Mg2Ru3O8 (C2/m)

Mg2Ru3O8 was derived from Ca2Ru3O8 (C2/m) by replacing Ca by Mg.

How was it computed?
The geometry is from PBEsol (our DFT code, 420 eV cutoff) under symmetry constraints. Values from the machine-learned potential MACE-MPA-0 and the hybrid HSE06 (our DFT code) follow a separate relaxation.

Computing times, on virtual CPUs of a shared AMD EPYC server
Method | k-points | One run
PBEsol (our DFT code) | 7×7×7 | 2.4 min on 1 CPU
HSE06 (our DFT code) | 7×7×7 | 97 s on 16 CPUs
HSEsol (our DFT code) | 7×7×7 | 1.8 min on 16 CPUs
MACE-MPA-0 | n/a | under 1 s on 1 CPU
One run is the wall time to compute the 13-atom cell from scratch, at fixed geometry with those k-points, plus any analysis of its bands, orbitals and charges, which differs between methods.

PBEsol often misses the gap of magnetic compounds like this one. The density of states is a broadened average over interpolated bands, and can be 20% or more from the value at the Fermi level itself. Bulk Mg2Ru3O8 was computed with parallel spins. At its relaxed geometry under PBEsol, the lower of two antiparallel starts ends within 15 meV per magnetic atom, so the true order is left open.

What does the calculation predict?
Property | Method and value
Formation energy (eV/atom) | PBEsol gives −1.495, MACE-MPA-0 gives −1.576
Spin moment per atom (μB) | PBEsol gives 0.17, HSE06 gives 0.31
Volume per atom (Å³) | PBEsol gives 10.73, MACE-MPA-0 gives 11.47
Density of states within 0.4 eV of E_F (states/eV per atom) | PBEsol gives 0.57

It has no band gap in PBEsol, and the states at the Fermi level are mainly Ru d and O p. In VASP, PBEsol converged to another spin state. PBEsol+DMFT in the program w2dynamics has no result, as it moved more charge than its fixed density allows.

What is known of its stability?
At 0 K, PBEsol finds it unstable against strain.

Where are the atoms?
data_Mg2Ru3O8
_symmetry_space_group_name_H-M 'C2/m'
_symmetry_Int_Tables_number 12
_cell_length_a 10.687
_cell_length_b 5.571
_cell_length_c 4.962
_cell_angle_alpha 90
_cell_angle_beta 109.27
_cell_angle_gamma 90
loop_
_atom_site_label
_atom_site_fract_x
_atom_site_fract_y
_atom_site_fract_z
O1 0.1055 0 0.4264
O2 0.3786 0 0.5837
O3 0.382 0.2583 0.0918
Mg1 0.7354 0 0.1547
Ru1 0 0 0
Ru2 0 0.2814 0.5